Relaxed structures: AgCuPS4

In AgCuPS4, one P atom in 5 was replaced by Ge or As. All runs used one cell of 35 atoms, in which the atoms and the lattice relaxed.

AgCuPS4 (I-4), relaxed in r2SCAN+D3(BJ)-ATM:
{"group": "I-4", "cell": {"a": 5.894, "c": 8.544}, "sites": [["Ag", "2a", 0, 0, 0], ["Cu", "2b", 0, 0, 0.5], ["P", "2c", 0, 0.5, 0.25], ["S", "8g", 0.1948, 0.2712, 0.3703]]}

Ge substituting for P in AgCuPS4 (I-4), 1 in 5, relaxed in r2SCAN:
{"group": "I-4", "cell": {"a": 13.237, "c": 8.67}, "sites": [["Ag", "2a", 0, 0, 0], ["Ag", "8g", 0.1009, 0.6971, 0.4841], ["Cu", "2b", 0, 0, 0.5], ["Cu", "8g", 0.0954, 0.7056, 0.0024], ["Ge", "2d", 0, 0.5, 0.75], ["P", "8g", 0.0998, 0.198, 0.2564], ["S", "8g", 0.0318, 0.8365, 0.1437], ["S", "8g", 0.0367, 0.3601, 0.8785], ["S", "8g", 0.0712, 0.865, 0.6189], ["S", "8g", 0.0723, 0.3304, 0.3731], ["S", "8g", 0.2269, 0.773, 0.8717]]}

Ge substituting for P in AgCuPS4 (I-4), 1 in 5, relaxed in PBEsol:
{"group": "I-4", "cell": {"a": 12.871, "c": 8.783}, "sites": [["Ag", "2a", 0, 0, 0], ["Ag", "8g", 0.1005, 0.6969, 0.4656], ["Cu", "2b", 0, 0, 0.5], ["Cu", "8g", 0.0906, 0.7067, 0.0053], ["Ge", "2d", 0, 0.5, 0.75], ["P", "8g", 0.102, 0.1956, 0.2581], ["S", "8g", 0.0355, 0.8403, 0.151], ["S", "8g", 0.0431, 0.3567, 0.8779], ["S", "8g", 0.0665, 0.86, 0.6166], ["S", "8g", 0.0741, 0.3356, 0.3659], ["S", "8g", 0.2246, 0.7676, 0.8701]]}

Ge substituting for P in AgCuPS4 (I-4), 1 in 5, relaxed in r2SCAN+D3(BJ)-ATM:
{"group": "I-4", "cell": {"a": 13.0, "c": 8.748}, "sites": [["Ag", "2a", 0, 0, 0], ["Ag", "8g", 0.1006, 0.695, 0.4561], ["Cu", "2b", 0, 0, 0.5], ["Cu", "8g", 0.0881, 0.7072, 0.0032], ["Ge", "2d", 0, 0.5, 0.75], ["P", "8g", 0.102, 0.1951, 0.2599], ["S", "8g", 0.0346, 0.8393, 0.155], ["S", "8g", 0.0437, 0.3583, 0.8762], ["S", "8g", 0.0689, 0.8601, 0.6134], ["S", "8g", 0.0767, 0.3344, 0.3663], ["S", "8g", 0.222, 0.7704, 0.8706]]}

As substituting for P in AgCuPS4 (I-4), 1 in 5, relaxed in r2SCAN:
{"group": "I-4", "cell": {"a": 13.242, "c": 8.698}, "sites": [["Ag", "2a", 0, 0, 0], ["Ag", "8g", 0.1002, 0.6996, 0.4839], ["As", "2d", 0, 0.5, 0.75], ["Cu", "2b", 0, 0, 0.5], ["Cu", "8g", 0.0966, 0.7036, 0.0038], ["P", "8g", 0.1007, 0.1984, 0.2537], ["S", "8g", 0.0304, 0.835, 0.1383], ["S", "8g", 0.0362, 0.3622, 0.8772], ["S", "8g", 0.071, 0.8661, 0.622], ["S", "8g", 0.0715, 0.3301, 0.3701], ["S", "8g", 0.2277, 0.7715, 0.8714]]}

As substituting for P in AgCuPS4 (I-4), 1 in 5, relaxed in PBEsol:
{"group": "I-4", "cell": {"a": 12.954, "c": 8.735}, "sites": [["Ag", "2d", 0, 0.5, 0.75], ["Ag", "8g", 0.1, 0.8007, 0.2287], ["As", "2b", 0, 0, 0.5], ["Cu", "2c", 0, 0.5, 0.25], ["Cu", "8g", 0.0949, 0.796, 0.755], ["P", "8g", 0.1014, 0.3024, 0.0042], ["S", "8g", 0.0336, 0.6624, 0.8917], ["S", "8g", 0.0394, 0.1415, 0.6264], ["S", "8g", 0.0674, 0.6369, 0.3719], ["S", "8g", 0.0709, 0.1659, 0.1166], ["S", "8g", 0.228, 0.7325, 0.6203]]}

As substituting for P in AgCuPS4 (I-4), 1 in 5, relaxed in r2SCAN+D3(BJ)-ATM:
{"group": "I-4", "cell": {"a": 13.124, "c": 8.662}, "sites": [["Ag", "2d", 0, 0.5, 0.75], ["Ag", "8g", 0.0999, 0.8013, 0.2249], ["As", "2b", 0, 0, 0.5], ["Cu", "2c", 0, 0.5, 0.25], ["Cu", "8g", 0.0941, 0.7958, 0.7541], ["P", "8g", 0.1012, 0.3024, 0.005], ["S", "8g", 0.0321, 0.6636, 0.8931], ["S", "8g", 0.0386, 0.1394, 0.6252], ["S", "8g", 0.0698, 0.6359, 0.3702], ["S", "8g", 0.0728, 0.1675, 0.1172], ["S", "8g", 0.2263, 0.7299, 0.621]]}
